Relaxed structures: ZrGeO4

In ZrGeO4, every Ge atom was replaced by Si or Pb. Each began in the structure of ZrGeO4, and the atoms and the lattice relaxed within its symmetry.

ZrGeO4 (I41/a), relaxed in MS-PBEl (VASP):
{"group": "I4_1/a", "origin": 2, "cell": {"a": 4.887, "c": 10.69}, "sites": [["Ge", "4b", 0, 0.25, 0.625], ["O", "16f", 0.173, 0.4832, 0.2942], ["Zr", "4a", 0, 0.25, 0.125]]}

ZrPbO4 (I41/a), relaxed in PBEsol (our DFT code):
{"group": "I4_1/a", "origin": 2, "cell": {"a": 5.2, "c": 10.699}, "sites": [["O", "16f", 0.2168, 0.4721, 0.7798], ["Pb", "4a", 0, 0.25, 0.125], ["Zr", "4b", 0, 0.25, 0.625]]}

ZrPbO4 (I41/a), relaxed in MS-PBEl (VASP):
{"group": "I4_1/a", "origin": 2, "cell": {"a": 5.246, "c": 10.903}, "sites": [["O", "16f", 0.2162, 0.4699, 0.2832], ["Pb", "4b", 0, 0.25, 0.625], ["Zr", "4a", 0, 0.25, 0.125]]}

ZrSiO4 (I41/a), held on the lattice of ZrGeO4, relaxed in r2SCAN (our DFT code):
{"group": "I4_1/a", "origin": 2, "cell": {"a": 4.873, "c": 10.594}, "sites": [["O", "16f", 0.1545, 0.4913, 0.7991], ["Si", "4a", 0, 0.25, 0.125], ["Zr", "4b", 0, 0.25, 0.625]]}

ZrSiO4 (I41/a), held on the lattice of ZrGeO4, relaxed in MS-PBEl (VASP):
{"group": "I4_1/a", "origin": 2, "cell": {"a": 4.887, "c": 10.691}, "sites": [["O", "16f", 0.1565, 0.4911, 0.2996], ["Si", "4b", 0, 0.25, 0.625], ["Zr", "4a", 0, 0.25, 0.125]]}
